Relaxed structures: SrCaMgAsSb

Films of SrCaMgAsSb were cut with (100) or (110) faces. Each has the bulk's composition, and bare surfaces. Indices refer to the conventional cell of the ordered crystal (Cmc21). The in-plane lattice was held at the bulk's, and all atoms relaxed.

The (110) surface of SrCaMgAsSb (Cmc21), 8.7 Å film, relaxed in HSE06:
20
Lattice="7.6766 0 0 0 8.8649 0 0 0 21.3715" pbc="T T F"
Ca 0.9 8.277 6.766
As 6.947 6.107 7.136
Sr 4.101 5.46 7.459
Sb 7.163 1.728 8.167
Mg 2.218 2.1 8.399
Sb 3.331 8.394 8.703
Mg 6.195 7.933 8.848
Sr 0.045 4.689 9.704
As 3.086 3.97 9.913
Ca 4.931 1.824 10.438
Ca 1.092 0.485 10.933
As 6.924 7.204 11.458
Sr 3.883 6.485 11.668
Mg 2.356 3.241 12.524
Sb 7.169 2.78 12.669
Mg 6.056 0.21 12.973
Sb 3.325 0.581 13.205
Sr 0.262 5.715 13.912
As 3.109 5.067 14.235
Ca 4.738 2.897 14.606

The (110) surface of SrCaMgAsSb (Cmc21), 8.7 Å film, relaxed in PBEsol:
20
Lattice="7.5448 0 0 0 8.7765 0 0 0 21.3715" pbc="T T F"
Ca 0.888 8.207 6.76
As 6.859 6.018 7.144
Sr 4.02 5.378 7.474
Sb 6.999 1.725 8.153
Mg 2.195 2.089 8.366
Sb 3.253 8.279 8.729
Mg 6.103 7.835 8.859
Sr 0.035 4.635 9.723
As 3.054 3.926 9.932
Ca 4.842 1.759 10.458
Ca 1.069 0.527 10.913
As 6.826 7.137 11.44
Sr 3.807 6.427 11.649
Mg 2.331 3.228 12.513
Sb 7.025 2.784 12.642
Mg 5.967 0.198 13.006
Sb 3.226 0.561 13.218
Sr 0.248 5.685 13.897
As 3.087 5.045 14.227
Ca 4.66 2.856 14.611

The (110) surface of SrCaMgAsSb (Cmc21), 8.7 Å film, relaxed in r2SCAN:
20
Lattice="7.6692 0 0 0 8.8715 0 0 0 21.3715" pbc="T T F"
Ca 0.899 8.286 6.758
As 6.943 6.121 7.15
Sr 4.092 5.454 7.454
Sb 7.158 1.727 8.172
Mg 2.22 2.098 8.394
Sb 3.325 8.397 8.702
Mg 6.186 7.942 8.851
Sr 0.042 4.692 9.71
As 3.084 3.963 9.917
Ca 4.928 1.823 10.437
Ca 1.093 0.488 10.934
As 6.919 7.22 11.455
Sr 3.877 6.491 11.661
Mg 2.351 3.241 12.521
Sb 7.16 2.785 12.67
Mg 6.054 0.213 12.977
Sb 3.324 0.585 13.2
Sr 0.257 5.729 13.918
As 3.109 5.062 14.222
Ca 4.734 2.897 14.613
